Relaxed structures: AuAl

Films of AuAl with (100) faces were cut to different thicknesses. Each has the bulk's composition, and bare surfaces. The in-plane lattice was held at the bulk's, and all atoms relaxed.

AuAl (P21/m), relaxed in PBE:
{"group": "P2_1/m", "cell": {"a": 6.426, "b": 3.379, "c": 6.472, "beta": 92.49}, "sites": [["Al", "2e", 0.0479, 0.75, 0.3202], ["Al", "2e", 0.4224, 0.75, 0.8187], ["Au", "2e", 0.1924, 0.25, 0.0222], ["Au", "2e", 0.3113, 0.25, 0.4961]]}

The (100) surface of AuAl (P21/m), 6.4 Å film, relaxed in PBE:
8
Lattice="3.3797 0 0 0 6.4706 0 0 0 18.3604" pbc="T T F"
Al 2.535 5.132 6.709
Au 0.845 0.476 7.466
Au 0.845 3.317 7.465
Al 2.535 1.897 8.93
Al 0.845 5.131 9.431
Au 2.535 0.082 10.894
Au 2.535 3.712 10.896
Al 0.845 1.896 11.651

The (100) surface of AuAl (P21/m), 12.8 Å film, relaxed in PBE:
16
Lattice="3.3797 0 0 0 6.4706 0 0 0 24.7377" pbc="T T F"
Al 2.535 5.38 6.706
Au 0.845 3.437 7.157
Au 0.845 0.482 7.876
Al 2.535 2.364 8.795
Al 0.845 4.815 9.477
Au 2.535 0.254 10.434
Au 2.535 3.624 11.115
Al 0.845 1.617 11.895
Al 2.535 5.69 12.842
Au 0.845 3.683 13.622
Au 0.845 0.583 14.304
Al 2.535 2.492 15.26
Al 0.845 4.944 15.943
Au 2.535 0.355 16.862
Au 2.535 3.87 17.58
Al 0.845 1.927 18.032

The (100) surface of AuAl (P21/m), 19.1 Å film, relaxed in PBE:
24
Lattice="3.3797 0 0 0 6.4706 0 0 0 31.1149" pbc="T T F"
Al 2.535 5.514 6.717
Au 0.845 3.566 7.129
Au 0.845 0.608 7.886
Al 2.535 2.505 8.772
Al 0.845 4.943 9.484
Au 2.535 0.398 10.408
Au 2.535 3.733 11.102
Al 0.845 1.717 11.906
Al 2.535 5.827 12.802
Au 0.845 3.816 13.564
Au 0.845 0.645 14.332
Al 2.535 2.628 15.181
Al 0.845 4.958 15.934
Au 2.535 0.471 16.783
Au 2.535 3.77 17.551
Al 0.845 1.759 18.313
Al 2.535 5.87 19.209
Au 0.845 3.853 20.013
Au 0.845 0.718 20.707
Al 2.535 2.643 21.631
Al 0.845 5.081 22.343
Au 2.535 0.508 23.229
Au 2.535 4.02 23.986
Al 0.845 2.072 24.398
